Al4NAs2Sb (I-4)

Al4NAs2Sb was derived from Ga4NAs2Sb (I-4; itself made from GaAs by substitution) by replacing Ga by Al.

Our DFT code relaxed the cell in r2SCAN, with our DFT code's soft PAW datasets, plane waves to 500 eV, Gaussian smearing of 0.02 eV. That geometry also served for the hybrid HSE06 (VASP).

Computing times, on virtual CPUs of a shared AMD EPYC server
Method | k-points | One run
r2SCAN (our DFT code) | 6×6×6 | 46 s on 1 CPU
r2SCAN (VASP) | 6×6×6 | not given
LAK (VASP) | 6×6×6 | not given
TASK (VASP) | 6×6×6 | not given
M05-2X (VASP) | 3×3×3 | not given
HSE06 (VASP) | 3×3×3 | not given
One run is the wall time to compute the 8-atom cell from scratch, at fixed geometry with those k-points, plus any analysis of its bands, orbitals and charges, which differs between methods.

Spin-orbit coupling is left out of the properties listed below, though the crystal holds Sb. For the thermal conductivity, force constants were fitted to randomly displaced supercells, with k-meshes of their own, for the phonons' Boltzmann equation with three-phonon, four-phonon and isotope scattering. The crystal is perfect, ordered and at its 0 K volume, and conduction and scattering by electrons are left out. With r2SCAN or PBEsol, half of about 90 measured crystals came within a fifth and nine in ten within a factor of 2, not counting the softest and most anharmonic, for which no value is given. A random alloy can conduct several times less than an ordered one, and tens of times less if its masses differ widely.

The crystal is tetragonal, I-4 (No. 82), with a = 5.482 Å, c = 10.753 Å. Its sites are N 2c (0, 1/2, 1/4); Al 8g (0.219, 0.306, 0.3551); As 2d (1/2, 0, 1/4), 2a (0, 0, 0); Sb 2b (0, 0, 1/2).

Method | Band gap (eV) | Formation energy (eV/atom) | Volume per atom (Å³) | Mean lattice thermal conductivity at 300 K (W/(m K))
r2SCAN | 0.43 | −0.560 | 20.19 | 26.0
HSE06 | 0.68 | n/a | n/a | n/a

In r2SCAN the gap is indirect; the valence edge is mainly As p and Sb p. M05-2X typically makes a semiconductor's gap 2.1 eV too wide. The hybrid M05-2X in the program VASP disagrees on the band gap, giving 2.83 eV. WC in the program Quantum ESPRESSO disagrees on the band gap, giving 0.00 eV. Local-orbital rev-vdW-DF2 in the program CP2K has no result, as it failed a test of convergence.

At 0 K, r2SCAN finds no imaginary vibration at the zone centre.